Relaxed structures: Zn4P2BrCl

In Zn4P2BrCl, every Zn atom was replaced by Mg, Ca, Cu or Hg. Each began in the structure of Zn4P2BrCl, and the atoms and the lattice relaxed within its symmetry.

Zn4P2BrCl (I-4), relaxed in r2SCAN (VASP):
{"group": "I-4", "cell": {"a": 5.623, "c": 11.481}, "sites": [["Br", "2b", 0, 0, 0.5], ["Cl", "2d", 0, 0.5, 0.75], ["P", "2a", 0, 0, 0], ["P", "2c", 0, 0.5, 0.25], ["Zn", "8g", 0.1886, 0.7543, 0.1268]]}

Mg4P2BrCl (I-4), relaxed in PBEsol (VASP):
{"group": "I-4", "cell": {"a": 5.801, "c": 12.253}, "sites": [["Br", "2b", 0, 0, 0.5], ["Cl", "2d", 0, 0.5, 0.75], ["Mg", "8g", 0.2082, 0.7574, 0.1279], ["P", "2a", 0, 0, 0], ["P", "2c", 0, 0.5, 0.25]]}

Ca4P2BrCl (I-4), unstable to distortion according to a learned potential, relaxed in PBEsol (VASP):
{"group": "I-4", "cell": {"a": 6.25, "c": 13.584}, "sites": [["Br", "2b", 0, 0, 0.5], ["Ca", "8g", 0.2212, 0.7579, 0.128], ["Cl", "2d", 0, 0.5, 0.75], ["P", "2a", 0, 0, 0], ["P", "2c", 0, 0.5, 0.25]]}

Cu4P2BrCl (I-4), unstable to distortion according to a learned potential, relaxed in PBEsol (VASP):
{"group": "I-4", "cell": {"a": 5.542, "c": 9.749}, "sites": [["Br", "2b", 0, 0, 0.5], ["Cl", "2d", 0, 0.5, 0.75], ["Cu", "8g", 0.2152, 0.7585, 0.1309], ["P", "2a", 0, 0, 0], ["P", "2c", 0, 0.5, 0.25]]}

Hg4P2BrCl (I-4), relaxed in PBEsol (VASP):
{"group": "I-4", "cell": {"a": 6.016, "c": 12.81}, "sites": [["Br", "2b", 0, 0, 0.5], ["Cl", "2d", 0, 0.5, 0.75], ["Hg", "8g", 0.1704, 0.7526, 0.1261], ["P", "2a", 0, 0, 0], ["P", "2c", 0, 0.5, 0.25]]}
